Relaxed structures: BaCa2Zn11

Shear strain was applied to BaCa2Zn11 between [001] and [100]. The strain is the decrease of the right angle between them, in hundredths of a radian. Indices refer to the conventional cell of the ordered crystal (Immm). Only the atoms relaxed in the strained cells.

BaCa2Zn11 (Immm), relaxed in r2SCAN:
{"group": "Immm", "cell": {"a": 4.456, "b": 8.873, "c": 13.399}, "sites": [["Ba", "2a", 0, 0, 0], ["Ca", "4i", 0, 0, 0.2965], ["Zn", "2d", 0, 0.5, 0], ["Zn", "4h", 0, 0.175, 0.5], ["Zn", "8l", 0, 0.2972, 0.1361], ["Zn", "8l", 0, 0.3479, 0.331]]}

BaCa2Zn11 (Immm), +1.12% shear strain between [001] and [100], relaxed in r2SCAN:
{"group": "C2/m", "cell": {"a": 14.071, "b": 8.876, "c": 4.454, "beta": 107.81}, "sites": [["Ba", "2a", 0, 0, 0], ["Ca", "4i", 0.2035, 0.5, 0.7049], ["Zn", "2b", 0, 0.5, 0], ["Zn", "4h", 0, 0.3249, 0.5], ["Zn", "8j", 0.136, 0.2972, 0.1385], ["Zn", "8j", 0.1691, 0.1522, 0.6695]]}

BaCa2Zn11 (Immm), +1.12% shear strain between [001] and [100], relaxed in PBEsol:
{"group": "C2/m", "cell": {"a": 13.934, "b": 8.772, "c": 4.428, "beta": 107.89}, "sites": [["Ba", "2a", 0, 0, 0], ["Ca", "4i", 0.2039, 0.5, 0.7053], ["Zn", "2b", 0, 0.5, 0], ["Zn", "4h", 0, 0.3246, 0.5], ["Zn", "8j", 0.1368, 0.2967, 0.1392], ["Zn", "8j", 0.168, 0.1508, 0.6685]]}

BaCa2Zn11 (Immm), +1.12% shear strain between [001] and [100], relaxed in HSE06:
{"group": "C2/m", "cell": {"a": 14.321, "b": 8.982, "c": 4.536, "beta": 107.82}, "sites": [["Ba", "2a", 0, 0, 0], ["Ca", "4i", 0.2037, 0.5, 0.7051], ["Zn", "2b", 0, 0.5, 0], ["Zn", "4h", 0, 0.325, 0.5], ["Zn", "8j", 0.1362, 0.2974, 0.1386], ["Zn", "8j", 0.1687, 0.1514, 0.6691]]}

BaCa2Zn11 (Immm), +2.25% shear strain between [001] and [100], relaxed in r2SCAN:
{"group": "C2/m", "cell": {"a": 14.024, "b": 8.876, "c": 4.455, "beta": 107.23}, "sites": [["Ba", "2a", 0, 0, 0], ["Ca", "4i", 0.2035, 0.5, 0.7064], ["Zn", "2b", 0, 0.5, 0], ["Zn", "4h", 0, 0.3249, 0.5], ["Zn", "8j", 0.1361, 0.2971, 0.141], ["Zn", "8j", 0.1691, 0.1522, 0.6699]]}

BaCa2Zn11 (Immm), +2.25% shear strain between [001] and [100], relaxed in PBEsol:
{"group": "C2/m", "cell": {"a": 13.887, "b": 8.772, "c": 4.428, "beta": 107.3}, "sites": [["Ba", "2a", 0, 0, 0], ["Ca", "4i", 0.204, 0.5, 0.7067], ["Zn", "2b", 0, 0.5, 0], ["Zn", "4h", 0, 0.3246, 0.5], ["Zn", "8j", 0.1368, 0.2967, 0.1415], ["Zn", "8j", 0.168, 0.1508, 0.6691]]}

BaCa2Zn11 (Immm), +2.25% shear strain between [001] and [100], relaxed in HSE06:
{"group": "C2/m", "cell": {"a": 14.273, "b": 8.982, "c": 4.536, "beta": 107.24}, "sites": [["Ba", "2a", 0, 0, 0], ["Ca", "4i", 0.2037, 0.5, 0.7066], ["Zn", "2b", 0, 0.5, 0], ["Zn", "4h", 0, 0.325, 0.5], ["Zn", "8j", 0.1362, 0.2974, 0.1411], ["Zn", "8j", 0.1687, 0.1514, 0.6695]]}

BaCa2Zn11 (Immm), +3.38% shear strain between [001] and [100], relaxed in r2SCAN:
{"group": "C2/m", "cell": {"a": 13.976, "b": 8.876, "c": 4.455, "beta": 106.64}, "sites": [["Ba", "2a", 0, 0, 0], ["Ca", "4i", 0.2035, 0.5, 0.7079], ["Zn", "2b", 0, 0.5, 0], ["Zn", "4h", 0, 0.3249, 0.5], ["Zn", "8j", 0.1361, 0.297, 0.1434], ["Zn", "8j", 0.1691, 0.1523, 0.6703]]}

BaCa2Zn11 (Immm), +3.38% shear strain between [001] and [100], relaxed in PBEsol:
{"group": "C2/m", "cell": {"a": 13.84, "b": 8.772, "c": 4.429, "beta": 106.71}, "sites": [["Ba", "2a", 0, 0, 0], ["Ca", "4i", 0.204, 0.5, 0.7081], ["Zn", "2b", 0, 0.5, 0], ["Zn", "4h", 0, 0.3246, 0.5], ["Zn", "8j", 0.1369, 0.2966, 0.1439], ["Zn", "8j", 0.168, 0.1509, 0.6696]]}

BaCa2Zn11 (Immm), +3.38% shear strain between [001] and [100], relaxed in HSE06:
{"group": "C2/m", "cell": {"a": 14.225, "b": 8.982, "c": 4.536, "beta": 106.65}, "sites": [["Ba", "2a", 0, 0, 0], ["Ca", "4i", 0.2037, 0.5, 0.708], ["Zn", "2b", 0, 0.5, 0], ["Zn", "4h", 0, 0.3249, 0.5], ["Zn", "8j", 0.1363, 0.2973, 0.1436], ["Zn", "8j", 0.1687, 0.1515, 0.6699]]}
